Relaxed structures: YSc2InN4

Films of YSc2InN4 with (100) faces were cut to different thicknesses. Each has the bulk's composition, and bare surfaces. The in-plane lattice was held at the bulk's, and all atoms relaxed.

The (100) surface of YSc2InN4 (I-4m2), 4.7 Å film, relaxed in PBE (Quantum ESPRESSO):
16
Lattice="4.6742 0 0 0 9.3284 0 0 0 15.3393" pbc="T T F"
Y 2.337 4.67 6.318
N 2.337 7.094 6.421
N 0 4.783 6.546
In 0 2.218 6.643
N 2.337 2.252 6.583
Sc 0 7.082 6.62
N 0 9.25 6.706
Sc 2.337 9.293 6.698
Sc 0 4.628 8.641
N 2.337 4.586 8.633
Sc 2.337 2.417 8.72
In 2.337 6.882 8.696
N 2.337 0.119 8.794
N 0 6.916 8.756
N 0 2.43 8.918
Y 0 0.006 9.022

The (100) surface of YSc2InN4 (I-4m2), 7.0 Å film, relaxed in PBE (Quantum ESPRESSO):
24
Lattice="4.6742 0 0 0 9.3284 0 0 0 17.6786" pbc="T T F"
In 0 2.267 6.532
Y 2.337 4.659 6.466
N 2.337 7.084 6.545
N 0 9.236 6.521
N 2.337 2.251 6.559
N 0 4.817 6.611
Sc 2.337 9.279 6.606
Sc 0 7.022 6.672
Y 0 0.061 8.839
N 2.337 0.132 8.839
N 0 2.416 8.839
Sc 2.337 2.36 8.839
Sc 0 4.62 8.839
N 2.337 4.551 8.839
In 2.337 6.942 8.839
N 0 6.956 8.839
Sc 0 7.022 11.007
In 0 2.267 11.147
N 2.337 2.251 11.119
N 0 4.817 11.067
N 2.337 7.084 11.133
Sc 2.337 9.279 11.072
Y 2.337 4.659 11.212
N 0 9.236 11.158

The (100) surface of YSc2InN4 (I-4m2), 9.4 Å film, relaxed in PBE (Quantum ESPRESSO):
32
Lattice="4.6742 0 0 0 9.3284 0 0 0 20.018" pbc="T T F"
Y 2.337 4.653 6.412
N 2.337 7.085 6.5
In 0 2.233 6.572
N 2.337 2.243 6.562
N 0 4.794 6.609
N 0 9.238 6.576
Sc 2.337 9.3 6.638
Sc 0 7.053 6.66
N 2.337 4.554 8.74
N 2.337 0.134 8.815
Sc 2.337 2.339 8.834
Sc 0 4.636 8.756
N 0 6.941 8.835
In 2.337 6.98 8.786
Y 0 0.028 8.927
N 0 2.415 8.897
Y 2.337 4.692 11.091
N 2.337 7.079 11.121
In 0 2.316 11.232
N 2.337 2.277 11.183
N 0 4.798 11.203
Sc 0 7.003 11.184
N 0 9.219 11.278
Sc 2.337 9.3 11.262
N 2.337 0.13 13.409
Sc 2.337 2.389 13.358
Sc 0 4.636 13.38
N 2.337 4.574 13.442
In 2.337 6.898 13.446
N 0 2.421 13.518
N 0 6.908 13.456
Y 0 9.317 13.606

The (100) surface of YSc2InN4 (I-4m2), 11.7 Å film, relaxed in PBE (Quantum ESPRESSO):
40
Lattice="4.6742 0 0 0 9.3284 0 0 0 22.3573" pbc="T T F"
Y 2.337 4.654 6.438
N 2.337 7.084 6.522
N 0 9.237 6.547
In 0 2.25 6.559
N 2.337 2.244 6.57
N 0 4.802 6.616
Sc 2.337 9.288 6.621
Sc 0 7.034 6.666
N 2.337 0.121 8.839
Sc 2.337 2.352 8.841
Sc 0 4.646 8.797
N 2.337 4.558 8.783
N 0 6.936 8.841
In 2.337 6.96 8.815
Y 0 0.029 8.883
N 0 2.418 8.871
N 2.337 2.261 11.179
In 0 2.367 11.179
Y 2.337 4.67 11.179
N 0 4.796 11.179
Sc 0 6.981 11.179
N 2.337 7.075 11.179
N 0 9.207 11.179
Sc 2.337 9.315 11.179
Y 0 0.029 13.475
N 2.337 0.121 13.518
N 0 2.418 13.486
Sc 2.337 2.352 13.517
N 0 6.936 13.517
In 2.337 6.96 13.542
Sc 0 4.646 13.56
N 2.337 4.558 13.574
N 0 4.802 15.741
Sc 0 7.034 15.691
Sc 2.337 9.288 15.736
In 0 2.25 15.798
N 2.337 2.244 15.788
N 2.337 7.084 15.835
N 0 9.237 15.81
Y 2.337 4.654 15.919
